Relaxed structures: PbSn5Se6

In PbSn5Se6, every Sn atom was replaced by Mg or Hg. Each began in the structure of PbSn5Se6, and the atoms and the lattice relaxed within its symmetry.

PbSn5Se6 (C2/m), relaxed in PBEsol (VASP):
{"group": "C2/m", "cell": {"a": 7.317, "b": 12.671, "c": 7.32, "beta": 109.5}, "sites": [["Pb", "2a", 0, 0, 0], ["Se", "4i", 0.2448, 0.5, 0.2511], ["Se", "8j", 0.2462, 0.3308, 0.7465], ["Sn", "2d", 0, 0.5, 0.5], ["Sn", "4g", 0, 0.333, 0], ["Sn", "4h", 0, 0.1651, 0.5]]}

PbSn5Se6 (C2/m), relaxed in BEEF-vdW (VASP):
{"group": "C2/m", "cell": {"a": 7.536, "b": 13.049, "c": 7.535, "beta": 109.48}, "sites": [["Pb", "2a", 0, 0, 0], ["Se", "4i", 0.2453, 0.5, 0.2508], ["Se", "8j", 0.2466, 0.3311, 0.7469], ["Sn", "2d", 0, 0.5, 0.5], ["Sn", "4g", 0, 0.3336, 0], ["Sn", "4h", 0, 0.1662, 0.5]]}

PbMg5Se6 (C2/m), relaxed in r2SCAN (VASP):
{"group": "C2/m", "cell": {"a": 6.87, "b": 11.915, "c": 6.86, "beta": 109.53}, "sites": [["Mg", "2d", 0, 0.5, 0.5], ["Mg", "4g", 0, 0.3304, 0], ["Mg", "4h", 0, 0.1631, 0.5], ["Pb", "2a", 0, 0, 0], ["Se", "4i", 0.2362, 0.5, 0.2654], ["Se", "8j", 0.2348, 0.3229, 0.7417]]}

PbHg5Se6 (C2/m), unstable to distortion according to a learned potential, relaxed in BEEF-vdW (VASP):
{"group": "C2/m", "cell": {"a": 7.528, "b": 12.564, "c": 7.351, "beta": 108.49}, "sites": [["Hg", "2d", 0, 0.5, 0.5], ["Hg", "4g", 0, 0.3341, 0], ["Hg", "4h", 0, 0.1625, 0.5], ["Pb", "2a", 0, 0, 0], ["Se", "4i", 0.2219, 0, 0.7189], ["Se", "8j", 0.196, 0.3338, 0.7575]]}

PbHg5Se6 (C2/m), unstable to distortion according to a learned potential, relaxed in r2SCAN (VASP):
{"group": "C2/m", "cell": {"a": 7.337, "b": 12.299, "c": 7.186, "beta": 108.4}, "sites": [["Hg", "2d", 0, 0.5, 0.5], ["Hg", "4g", 0, 0.334, 0], ["Hg", "4h", 0, 0.163, 0.5], ["Pb", "2a", 0, 0, 0], ["Se", "4i", 0.2246, 0, 0.718], ["Se", "8j", 0.198, 0.3327, 0.7562]]}

PbHg5Se6 (C2/m), held on the lattice of PbSn5Se6, relaxed in PBEsol (VASP):
{"group": "C2/m", "cell": {"a": 7.317, "b": 12.671, "c": 7.32, "beta": 109.5}, "sites": [["Hg", "2d", 0, 0.5, 0.5], ["Hg", "4g", 0, 0.334, 0], ["Hg", "4h", 0, 0.1614, 0.5], ["Pb", "2a", 0, 0, 0], ["Se", "4i", 0.2228, 0, 0.7183], ["Se", "8j", 0.1909, 0.3333, 0.7571]]}

PbHg5Se6 (C2/m), held on the lattice of PbSn5Se6, relaxed in r2SCAN (VASP):
{"group": "C2/m", "cell": {"a": 7.403, "b": 12.816, "c": 7.402, "beta": 109.48}, "sites": [["Hg", "2d", 0, 0.5, 0.5], ["Hg", "4g", 0, 0.336, 0], ["Hg", "4h", 0, 0.1609, 0.5], ["Pb", "2a", 0, 0, 0], ["Se", "4i", 0.2171, 0, 0.7168], ["Se", "8j", 0.1841, 0.3346, 0.7581]]}
